Relaxed structures: Ga3PAs2

Biaxial strain was applied to Ga3PAs2 in the (0001) plane. Positive strain is tensile. Indices refer to the conventional cell of the ordered crystal (P3m1). On the cubic axes of the simpler crystal in which P and As aren't told apart, (0001) is of the type {111}. The atoms and the rest of the lattice relaxed, so that the only stress is the imposed one.

Ga3PAs2 (P3m1), +0.5% biaxial strain in the (0001) plane, relaxed in PBE:
{"group": "P3m1", "cell": {"a": 4.025, "c": 9.79}, "sites": [["As", "1a", 0, 0, 0.7467], ["As", "1c", "2/3", "1/3", 0.0862], ["Ga", "1a", 0, 0, 0.0002], ["Ga", "1b", "1/3", "2/3", 0.6604], ["Ga", "1c", "2/3", "1/3", 0.3402], ["P", "1b", "1/3", "2/3", 0.4164]]}

Ga3PAs2 (P3m1), +1% biaxial strain in the (0001) plane, relaxed in PBE:
{"group": "P3m1", "cell": {"a": 4.045, "c": 9.77}, "sites": [["As", "1a", 0, 0, 0.7464], ["As", "1c", "2/3", "1/3", 0.0858], ["Ga", "1a", 0, 0, 0.0005], ["Ga", "1b", "1/3", "2/3", 0.6607], ["Ga", "1c", "2/3", "1/3", 0.3404], ["P", "1b", "1/3", "2/3", 0.4162]]}

Ga3PAs2 (P3m1), +1.5% biaxial strain in the (0001) plane, relaxed in PBE:
{"group": "P3m1", "cell": {"a": 4.065, "c": 9.751}, "sites": [["As", "1a", 0, 0, 0.7461], ["As", "1c", "2/3", "1/3", 0.0855], ["Ga", "1a", 0, 0, 0.0008], ["Ga", "1b", "1/3", "2/3", 0.661], ["Ga", "1c", "2/3", "1/3", 0.3406], ["P", "1b", "1/3", "2/3", 0.4159]]}

Ga3PAs2 (P3m1), +1.5% biaxial strain in the (0001) plane, other dimensions held, relaxed in PBE:
{"group": "P3m1", "cell": {"a": 4.065, "c": 9.81}, "sites": [["As", "1a", 0, 0, 0.7464], ["As", "1c", "2/3", "1/3", 0.0858], ["Ga", "1a", 0, 0, 0.0005], ["Ga", "1b", "1/3", "2/3", 0.6607], ["Ga", "1c", "2/3", "1/3", 0.3404], ["P", "1b", "1/3", "2/3", 0.4163]]}
